Relaxed structures: In3Sn

In In3Sn, one Sn atom in 8 was replaced by Ga or Sb. All runs used one cell of 32 atoms, in which the atoms and the lattice relaxed.

In3Sn (I4/mmm), relaxed in r2SCAN:
{"group": "I4/mmm", "cell": {"a": 4.734, "c": 9.506}, "sites": [["In", "2a", 0, 0, 0], ["In", "4d", 0, 0.5, 0.25], ["Sn", "2b", 0, 0, 0.5]]}

In3Sn (I4/mmm), relaxed in r2SCAN+rVV10:
{"group": "I4/mmm", "cell": {"a": 4.696, "c": 9.455}, "sites": [["In", "2a", 0, 0, 0], ["In", "4d", 0, 0.5, 0.25], ["Sn", "2b", 0, 0, 0.5]]}

In3Sn (I4/mmm), relaxed in HSE06:
{"group": "I4/mmm", "cell": {"a": 4.75, "c": 9.526}, "sites": [["In", "2a", 0, 0, 0], ["In", "4d", 0, 0.5, 0.25], ["Sn", "2b", 0, 0, 0.5]]}

Ga substituting for Sn in In3Sn (I4/mmm), 1 in 8, relaxed in r2SCAN:
{"group": "P4/mmm", "cell": {"a": 9.408, "c": 9.522}, "sites": [["Ga", "1c", 0.5, 0.5, 0], ["In", "1b", 0, 0, 0.5], ["In", "1d", 0.5, 0.5, 0.5], ["In", "2e", 0, 0.5, 0.5], ["In", "4j", 0.2552, 0.2552, 0], ["In", "8s", 0, 0.2505, 0.2489], ["In", "8t", 0.2536, 0.5, 0.2469], ["Sn", "1a", 0, 0, 0], ["Sn", "2f", 0, 0.5, 0], ["Sn", "4k", 0.2497, 0.2497, 0.5]]}

Ga substituting for Sn in In3Sn (I4/mmm), 1 in 8, relaxed in PBEsol:
{"group": "P4/mmm", "cell": {"a": 9.335, "c": 9.403}, "sites": [["Ga", "1c", 0.5, 0.5, 0], ["In", "1b", 0, 0, 0.5], ["In", "1d", 0.5, 0.5, 0.5], ["In", "2e", 0, 0.5, 0.5], ["In", "4j", 0.2543, 0.2543, 0], ["In", "8s", 0, 0.2505, 0.2492], ["In", "8t", 0.2535, 0.5, 0.2467], ["Sn", "1a", 0, 0, 0], ["Sn", "2f", 0, 0.5, 0], ["Sn", "4k", 0.2501, 0.2501, 0.5]]}

Ga substituting for Sn in In3Sn (I4/mmm), 1 in 8, relaxed in HSE06:
{"group": "P4/mmm", "cell": {"a": 9.456, "c": 9.528}, "sites": [["Ga", "1c", 0.5, 0.5, 0], ["In", "1b", 0, 0, 0.5], ["In", "1d", 0.5, 0.5, 0.5], ["In", "2e", 0, 0.5, 0.5], ["In", "4j", 0.254, 0.254, 0], ["In", "8s", 0, 0.2503, 0.2493], ["In", "8t", 0.253, 0.5, 0.2472], ["Sn", "1a", 0, 0, 0], ["Sn", "2f", 0, 0.5, 0], ["Sn", "4k", 0.25, 0.25, 0.5]]}

Sb substituting for Sn in In3Sn (I4/mmm), 1 in 8, relaxed in r2SCAN:
{"group": "P4/mmm", "cell": {"a": 9.484, "c": 9.5}, "sites": [["In", "1b", 0, 0, 0.5], ["In", "1d", 0.5, 0.5, 0.5], ["In", "2e", 0, 0.5, 0.5], ["In", "4j", 0.2495, 0.2495, 0], ["In", "8s", 0, 0.2492, 0.2502], ["In", "8t", 0.2492, 0.5, 0.2508], ["Sb", "1c", 0.5, 0.5, 0], ["Sn", "1a", 0, 0, 0], ["Sn", "2f", 0, 0.5, 0], ["Sn", "4k", 0.248, 0.248, 0.5]]}

Sb substituting for Sn in In3Sn (I4/mmm), 1 in 8, relaxed in PBEsol:
{"group": "P4/mmm", "cell": {"a": 9.391, "c": 9.401}, "sites": [["In", "1b", 0, 0, 0.5], ["In", "1d", 0.5, 0.5, 0.5], ["In", "2e", 0, 0.5, 0.5], ["In", "4j", 0.2496, 0.2496, 0], ["In", "8s", 0, 0.2494, 0.2503], ["In", "8t", 0.2495, 0.5, 0.2505], ["Sb", "1c", 0.5, 0.5, 0], ["Sn", "1a", 0, 0, 0], ["Sn", "2f", 0, 0.5, 0], ["Sn", "4k", 0.2487, 0.2487, 0.5]]}

Sb substituting for Sn in In3Sn (I4/mmm), 1 in 8, relaxed in r2SCAN+rVV10:
{"group": "P4/mmm", "cell": {"a": 9.415, "c": 9.439}, "sites": [["In", "1b", 0, 0, 0.5], ["In", "1d", 0.5, 0.5, 0.5], ["In", "2e", 0, 0.5, 0.5], ["In", "4j", 0.2494, 0.2494, 0], ["In", "8s", 0, 0.2495, 0.2504], ["In", "8t", 0.2492, 0.5, 0.2507], ["Sb", "1c", 0.5, 0.5, 0], ["Sn", "1a", 0, 0, 0], ["Sn", "2f", 0, 0.5, 0], ["Sn", "4k", 0.2486, 0.2486, 0.5]]}

Sb substituting for Sn in In3Sn (I4/mmm), 1 in 8, relaxed in HSE06:
{"group": "P4/mmm", "cell": {"a": 9.512, "c": 9.523}, "sites": [["In", "1b", 0, 0, 0.5], ["In", "1d", 0.5, 0.5, 0.5], ["In", "2e", 0, 0.5, 0.5], ["In", "4j", 0.2498, 0.2498, 0], ["In", "8s", 0, 0.2493, 0.2502], ["In", "8t", 0.2495, 0.5, 0.2504], ["Sb", "1c", 0.5, 0.5, 0], ["Sn", "1a", 0, 0, 0], ["Sn", "2f", 0, 0.5, 0], ["Sn", "4k", 0.2481, 0.2481, 0.5]]}
